Computed properties of Pd3Cd4 (C2/m)

Pd3Cd4 was modelled from Ni3Cd4 (C2/m; itself made from Ni3Sn4 by substitution) by replacing Ni by Pd.

How was it computed?
PBE: plane-wave DFT, gave the structure
PET-OMat-S: machine-learned potential, relaxed for itself

Computing times, on virtual CPUs of a shared Intel Xeon (Granite Rapids) server
Method | k-points | One run
PBE | 9×9×7 | 2.8 min on 2 CPUs
r2SCAN | 9×9×7 | 4.7 min on 2 CPUs
PET-OMat-S | n/a | under 1 s on 1 CPU
One run is the wall time to compute the 7-atom cell from scratch, at fixed geometry with those k-points, plus any analysis of its bands, orbitals and charges, which differs between methods.

The density of states is a broadened average over interpolated bands, and can be 20% or more from the value at the Fermi level itself.

Where are the atoms?
The crystal is monoclinic (C2/m). Its primitive cell in extended XYZ format, in Å:
7
Lattice="6.3692 -2.2421 -0.1847 6.3692 2.2421 -0.1847 -1.5733 0 5.2225" pbc="T T T"
Pd 0 0 0
Pd 8.9 0 3.239
Pd 2.265 0 1.614
Cd 6.893 0 1.314
Cd 4.272 0 3.54
Cd 10.259 0 0.802
Cd 0.907 0 4.051

What does the calculation predict?
Method | Formation energy (eV/atom) | Volume per atom (Å³) | Bulk modulus (GPa) | Density of states at E_F (states/eV per atom)
PBE | −0.221 | 21.12 | n/a | 0.36
PET-OMat-S | −0.225 | 21.17 | 31 | n/a

It has no band gap in PBE.

What is known of its stability?
At 0 K, PET-OMat-S finds no imaginary vibration in a supercell of 56 atoms.